Relaxed structures: Zr4V4W3Re

A uniaxial stress strained Zr4V4W3Re along [100]. Positive strain is tensile. Indices refer to the conventional cell of the ordered crystal (C2/m). On the hexagonal axes of the simpler crystal in which V and W aren't told apart, [100] is of the type <10-10>. The atoms and the rest of the lattice relaxed, so that the only stress is the imposed one.

Zr4V4W3Re (C2/m), -2% uniaxial strain along [100], relaxed in PBE (VASP):
{"group": "C2/m", "cell": {"a": 9.0, "b": 5.346, "c": 9.158, "beta": 108.66}, "sites": [["Re", "2c", 0, 0, 0.5], ["V", "8j", 0.0008, 0.2499, 0.2521], ["W", "2b", 0, 0.5, 0], ["W", "4i", 0.2492, 0, 0.7487], ["Zr", "4i", 0.1874, 0.5, 0.562], ["Zr", "4i", 0.1877, 0, 0.0632]]}

Zr4V4W3Re (C2/m), -1% uniaxial strain along [100], relaxed in PBE (VASP):
{"group": "C2/m", "cell": {"a": 9.092, "b": 5.326, "c": 9.14, "beta": 109.0}, "sites": [["Re", "2c", 0, 0, 0.5], ["V", "8j", 0.0008, 0.2498, 0.2522], ["W", "2b", 0, 0.5, 0], ["W", "4i", 0.2492, 0, 0.7487], ["Zr", "4i", 0.1872, 0.5, 0.5619], ["Zr", "4i", 0.1876, 0, 0.063]]}

Zr4V4W3Re (C2/m), +1% uniaxial strain along [100], relaxed in PBE (VASP):
{"group": "C2/m", "cell": {"a": 9.275, "b": 5.288, "c": 9.106, "beta": 109.67}, "sites": [["Re", "2c", 0, 0, 0.5], ["V", "8j", 0.0009, 0.2498, 0.2522], ["W", "2b", 0, 0.5, 0], ["W", "4i", 0.2492, 0, 0.7486], ["Zr", "4i", 0.1868, 0.5, 0.5617], ["Zr", "4i", 0.1875, 0, 0.0627]]}

Zr4V4W3Re (C2/m), +2% uniaxial strain along [100], relaxed in PBE (VASP):
{"group": "C2/m", "cell": {"a": 9.367, "b": 5.268, "c": 9.093, "beta": 109.97}, "sites": [["Re", "2c", 0, 0, 0.5], ["V", "8j", 0.0009, 0.2498, 0.2522], ["W", "2b", 0, 0.5, 0], ["W", "4i", 0.2492, 0, 0.7485], ["Zr", "4i", 0.1866, 0.5, 0.5615], ["Zr", "4i", 0.1873, 0, 0.0625]]}

Zr4V4W3Re (C2/m), +2% uniaxial strain along [100], other dimensions held, relaxed in PBE (VASP):
{"group": "C2/m", "cell": {"a": 9.367, "b": 5.306, "c": 9.143, "beta": 109.7}, "sites": [["Re", "2c", 0, 0, 0.5], ["V", "8j", 0.0009, 0.2498, 0.2523], ["W", "2b", 0, 0.5, 0], ["W", "4i", 0.2491, 0, 0.7484], ["Zr", "4i", 0.1867, 0.5, 0.5615], ["Zr", "4i", 0.1874, 0, 0.0626]]}
